Relaxed structures: Hg5In2Te8

One point defect at a time was put into Hg5In2Te8: Hg vacancy (site 2 of 2); Hg interstitial. The perfect cell has 30 atoms. Its lattice was held, and the atoms relaxed.

A neutral Hg vacancy (site 2 of 2) in Hg5In2Te8 (I-4m2), 30-atom cell, relaxed in PBEsol (VASP):
{"group": "C2", "cell": {"a": 12.8, "b": 12.8, "c": 12.638, "beta": 90.0}, "sites": [["Hg", "2a", 0, 0.2281, 0], ["Hg", "2a", 0, 0.7543, 0], ["Hg", "2b", 0, 0.737, 0.5], ["Hg", "4c", 0.2234, 0.9926, 0.0072], ["Hg", "4c", 0.2362, 0.515, 0.5012], ["Hg", "4c", 0.2456, 0.2379, 0.7448], ["In", "4c", 0.0039, 0.9938, 0.7542], ["In", "4c", 0.0133, 0.5079, 0.7394], ["Te", "4c", 0.0774, 0.3775, 0.4233], ["Te", "4c", 0.1132, 0.1244, 0.6123], ["Te", "4c", 0.1253, 0.3721, 0.8758], ["Te", "4c", 0.1272, 0.6127, 0.1239], ["Te", "4c", 0.1301, 0.8743, 0.3777], ["Te", "4c", 0.1335, 0.1346, 0.1451], ["Te", "4c", 0.1369, 0.8562, 0.8618], ["Te", "4c", 0.1435, 0.6543, 0.6444]]}

A neutral Hg interstitial in Hg5In2Te8 (I-4m2), 30-atom cell, relaxed in PBEsol (VASP):
31
Lattice="0 9.0513 0 9.0513 0 0 0 0 -12.638" pbc="T T T"
Te 4.54 2.252 -11.004
Te 4.537 6.834 -11.003
Te 0.014 2.452 -10.916
Te 0.014 6.639 -10.923
In 0.011 0.017 -9.433
Hg 4.535 0.017 -9.305
In 4.536 4.542 -9.348
Te 2.004 4.544 -8.168
Te 7.07 4.544 -8.169
Te 2.25 0.017 -7.714
Te 6.822 0.017 -7.715
Hg 2.441 2.534 -6.292
Hg 6.633 2.533 -6.294
Hg 2.442 6.553 -6.291
Hg 6.632 6.553 -6.292
Te 0.011 2.262 -4.785
Te 0.011 6.83 -4.786
Te 4.537 2.074 -4.513
Te 4.537 7.009 -4.509
Hg 0.005 4.545 -3.21
In 4.535 4.541 -3.18
In 0.015 0.02 -3.014
Te 2.882 0.021 -1.921
Te 6.197 0.02 -1.919
Te 2.249 4.545 -1.497
Te 6.818 4.545 -1.494
Hg 0.014 0.019 -0.219
Hg 2.286 2.089 -0.061
Hg 6.797 2.085 -0.06
Hg 2.288 7.006 -0.064
Hg 6.79 7.005 -0.06
